Relaxed structures: Ga3AlSb4

In Ga3AlSb4, every Sb atom was replaced by P, As or Bi. Each began in the structure of Ga3AlSb4, and the atoms and the lattice relaxed within its symmetry.

Ga3AlBi4 (R3m), held on the lattice of Ga3AlSb4, relaxed in PBEsol:
{"group": "R3m", "cell": {"a": 4.331, "c": 42.388}, "sites": [["Al", "3a", 0, 0, 0.7499], ["Bi", "3a", 0, 0, 0.0623], ["Bi", "3a", 0, 0, 0.3124], ["Bi", "3a", 0, 0, 0.5627], ["Bi", "3a", 0, 0, 0.8128], ["Ga", "3a", 0, 0, 0.2499], ["Ga", "3a", 0, 0, 0.5003], ["Ga", "3a", 0, 0, 0.9997]]}
